Relaxed structures: Si4GeC3

The amount of Ga in Si4GeC3 was varied, by putting it in place of one Si atom in cells of 32, 16 and 8 atoms. In each cell the atoms and the lattice relaxed.

Ga substituting for Si in Si4GeC3 (P-43m), 6.25% Ga, relaxed in PBE (VASP) (doubtful):
{"group": "R3m", "cell": {"a": 13.355, "c": 8.051}, "sites": [["C", "9b", 0.083, 0.166, 0.4148], ["C", "9b", 0.1795, 0.0898, 0.0835], ["C", "18c", 0.0841, 0.416, 0.4159], ["Ga", "3a", 0, 0, 0.0353], ["Ge", "3a", 0, 0, 0.7463], ["Ge", "9b", 0.0021, 0.501, 0.7479], ["Si", "9b", 0.0915, 0.183, 0.661], ["Si", "9b", 0.153, 0.0765, 0.325], ["Si", "9b", 0.1671, 0.3342, 0.3567], ["Si", "18c", 0.0894, 0.4064, 0.6594]]}

Ga substituting for Si in Si4GeC3 (P-43m), 12.5% Ga, relaxed in PBE (VASP) (doubtful):
{"group": "R3m", "cell": {"a": 6.725, "c": 15.99}, "sites": [["C", "9b", 0.0003, 0.5002, 0.1261], ["C", "9b", 0.1763, 0.3527, 0.9586], ["Ga", "3a", 0, 0, 0.9806], ["Ge", "3a", 0, 0, 0.1267], ["Ge", "3a", 0, 0, 0.6285], ["Si", "3a", 0, 0, 0.49], ["Si", "9b", 0.0325, 0.5162, 0.5035], ["Si", "9b", 0.0326, 0.5163, 0.0032]]}

Ga substituting for Si in Si4GeC3 (P-43m), 25% Ga, relaxed in PBE (VASP) (doubtful):
{"group": "R3m", "cell": {"a": 6.818, "c": 7.882}, "sites": [["C", "9b", 0.1759, 0.3518, 0.0807], ["Ga", "3a", 0, 0, 0.0355], ["Ge", "3a", 0, 0, 0.7385], ["Si", "9b", 0.0351, 0.5176, 0.9947]]}
